Relaxed structures: LaCN2F

The outermost plane of F on both faces of a (110) film of LaCN2F was replaced by H or Cl. The film has 40 atoms in its cell. They relaxed, at the in-plane lattice that an earlier step gave it.

A (110) film of LaCN2F, about 13 Å thick (on the ordered crystal's own axes), relaxed in PBEsol:
40
Lattice="6.4129 0.0013 0 -1.3853 6.5169 0 0 0 25.0064" pbc="T T F"
F 1.841 4.235 6.554
N 1.209 1.365 7.036
C 0.312 2.088 7.458
La 0.265 5.48 7.69
N 4.215 5.305 7.795
N -0.54 2.864 7.939
La 3.295 2.853 7.989
C 3.358 6.115 8.113
N 3.817 0.357 8.45
F 1.751 4.209 9.172
F 1.85 1.686 9.658
N -0.257 5.525 10.177
N 4.117 2.941 10.579
La 0.225 3.049 10.719
C -1.126 6.245 10.675
La 3.345 0.367 11.093
N 5.871 0.496 11.209
C 3.389 3.717 11.207
N 2.602 4.456 11.796
F 1.743 1.776 12.198
F 0.512 5.825 12.809
N -0.348 3.145 13.21
N 4.181 0.589 13.797
C 5.279 3.884 13.799
La 0.294 0.717 13.914
C 3.381 1.355 14.331
La 2.029 4.552 14.287
N 4.55 4.661 14.428
N 2.512 2.075 14.829
F 0.405 5.914 15.348
F 0.503 3.391 15.835
N 6.236 0.728 16.556
C 5.31 1.487 16.893
La 5.373 4.748 17.017
N 2.795 4.736 17.067
N 4.452 2.297 17.211
La 1.989 2.121 17.316
C 1.942 5.513 17.548
N 1.045 6.235 17.971
F 0.414 3.366 18.452

A (110) film of LaCN2F, about 13 Å thick (on the ordered crystal's own axes), with H for the outermost F, relaxed in PBEsol:
40
Lattice="6.4129 0.0013 0 -1.3853 6.5169 0 0 0 24.898" pbc="T T F"
H 1.834 4.183 6.584
N 1.214 1.371 6.979
C 0.326 2.114 7.388
N 4.196 5.29 7.726
La 0.239 5.495 7.661
La 3.293 2.846 7.937
N -0.534 2.884 7.865
C 3.332 6.094 8.044
N 3.801 0.342 8.394
F 1.741 4.201 9.102
F 1.842 1.673 9.607
N -0.265 5.514 10.133
N 4.115 2.933 10.532
C -1.132 6.238 10.628
La 0.224 3.043 10.661
La 3.343 0.363 11.038
N 5.868 0.493 11.157
C 3.384 3.713 11.154
N 2.595 4.454 11.738
F 1.741 1.773 12.142
F 0.514 5.827 12.756
N -0.34 3.147 13.16
N 4.185 0.592 13.741
C 5.283 3.888 13.744
La 0.297 0.72 13.86
La 2.03 4.557 14.237
C 3.387 1.363 14.27
N 4.552 4.668 14.366
N 2.519 2.086 14.765
F 0.413 5.928 15.291
F 0.513 3.399 15.796
N 6.252 0.743 16.504
C 5.335 1.507 16.854
N 2.789 4.717 17.033
La 5.374 4.755 16.961
La 2.015 2.105 17.237
N 4.471 2.312 17.172
C 1.928 5.487 17.51
N 1.04 6.23 17.919
H 0.42 3.417 18.314

A (110) film of LaCN2F, about 13 Å thick (on the ordered crystal's own axes), with Cl for the outermost F, relaxed in PBEsol:
40
Lattice="6.4129 0.0013 0 -1.3853 6.5169 0 0 0 24.898" pbc="T T F"
Cl 1.924 4.259 5.808
N 1.189 1.339 7.039
C 0.296 2.071 7.445
La 0.203 5.494 7.625
N 4.196 5.259 7.85
La 3.337 2.787 7.926
N -0.556 2.854 7.911
C 3.335 6.076 8.129
N 3.793 0.329 8.431
F 1.717 4.154 8.974
F 1.87 1.699 9.634
N -0.227 5.532 10.133
N 4.137 2.944 10.539
C -1.103 6.246 10.627
La 0.244 3.065 10.668
La 3.353 0.379 11.057
C 3.381 3.72 11.132
N 5.887 0.492 11.157
N 2.566 4.452 11.692
F 1.744 1.784 12.151
F 0.511 5.816 12.747
N -0.311 3.149 13.206
N 4.166 0.593 13.741
La 0.287 0.705 13.841
C 5.287 3.882 13.766
La 2.011 4.536 14.23
C 3.358 1.354 14.271
N 4.53 4.658 14.359
N 2.481 2.068 14.765
F 0.385 5.902 15.264
F 0.538 3.446 15.924
N -0.153 0.755 16.467
C 5.332 1.526 16.769
N 4.471 2.343 17.048
N 2.81 4.746 16.987
La 5.33 4.815 16.972
La 2.051 2.107 17.273
C 1.958 5.529 17.453
N 1.065 6.261 17.859
Cl 0.33 3.342 19.09
